Relaxed structures: SrGe2P2

In SrGe2P2, every Sr atom was replaced by Ca, Ba or Eu. Each began in the structure of SrGe2P2, and the atoms and the lattice relaxed within its symmetry.

SrGe2P2 (R-3m), relaxed in rev-vdW-DF2 (VASP):
{"group": "R-3m", "cell": {"a": 3.903, "c": 25.311}, "sites": [["Ge", "6c", 0, 0, 0.2073], ["P", "6c", 0, 0, 0.4132], ["Sr", "3a", 0, 0, 0]]}

CaGe2P2 (R-3m), relaxed in rev-vdW-DF2 (VASP):
{"group": "R-3m", "cell": {"a": 3.832, "c": 24.542}, "sites": [["Ca", "3a", 0, 0, 0], ["Ge", "6c", 0, 0, 0.2087], ["P", "6c", 0, 0, 0.4093]]}

CaGe2P2 (R-3m), held on the lattice of SrGe2P2, relaxed in rev-vdW-DF2 (VASP):
{"group": "R-3m", "cell": {"a": 3.903, "c": 25.31}, "sites": [["Ca", "3a", 0, 0, 0], ["Ge", "6c", 0, 0, 0.2111], ["P", "6c", 0, 0, 0.4081]]}
